Computed properties of Ga5InP4Sb2 (P3m1)

This crystal was built from Ga5AlAs4Sb2 (P3m1; itself made from GaAs by substitution) by replacing As by P, then replacing Al by In.

Method
VASP relaxed the cell in r2SCAN, with PBE PAW potentials (P, Ga_d, In_d, Sb), a 520 eV cutoff, Gaussian smearing of 0.1 eV. A copy was also relaxed with the hybrid r2SCAN0 (VASP), PBEsol (VASP) and the machine-learned potential PET-OMAD-S.

Computing times, on virtual CPUs of a shared Intel Xeon server
Method | k-points | One run
r2SCAN (VASP) | 9×9×2 | not given
PBEsol (VASP) | 9×9×2 | not given
rSCAN (GPAW) | 9×9×2 | 5.1 min on 4 CPUs
MS1 (VASP) | 9×9×2 | not given
HSE06 (VASP) | 8×8×2 | not given
r2SCAN0 (VASP) | 4×4×1 | not given
PET-OMAD-S | n/a | under 1 s on 1 CPU
One run is the wall time to compute the 12-atom cell from scratch, at fixed geometry with those k-points, plus any analysis of its bands, orbitals and charges, which differs between methods. HSE06 (VASP) takes its exact exchange from every second k-point along each axis. Semilocal runs correct the energies, forces and stresses of r2SCAN0 (VASP) for a coarse k-mesh, and a single run's time leaves them out.

Spin-orbit coupling is left out of the properties listed below, though the crystal holds Sb. The formation energy's elemental references include orthorhombic P. r2SCAN0 is a global hybrid on r2SCAN. r2SCAN0 typically makes a semiconductor's gap 0.7 eV too wide.

Structure
The crystal is trigonal (P3m1). Its primitive cell in POSCAR format:
Ga5InP4Sb2
1.0
-2.0282 3.513 0
-2.0282 -3.513 0
0 0 20.1315
In Ga P Sb
1 5 4 2
Direct
0 0 0.8292
0.6667 0.3333 0.3288
0 0 0.1745
0.6667 0.3333 0.6664
0 0 0.483
0.6667 0.3333 0.0209
0.6667 0.3333 0.1382
0 0 0.2927
0.6667 0.3333 0.4473
0.6667 0.3333 0.7831
0 0 0.6148
0 0 0.969

In has 3 P at 2.52 and 1 Sb at 2.82 Å.

Properties
Method | Band gap (eV) | Formation energy (eV/atom) | Volume per atom (Å³) | Bulk modulus (GPa)
r2SCAN | 0.00 | −0.318 | 23.91 | n/a
r2SCAN0 | 1.08 | n/a | 23.48 | n/a
PBEsol | 0.00 | −0.205 | 23.66 | n/a
PET-OMAD-S | n/a | −0.218 | 23.60 | 64

It has no band gap in r2SCAN.

Stability
At 0 K, PET-OMAD-S finds no imaginary vibration in a supercell of 48 atoms.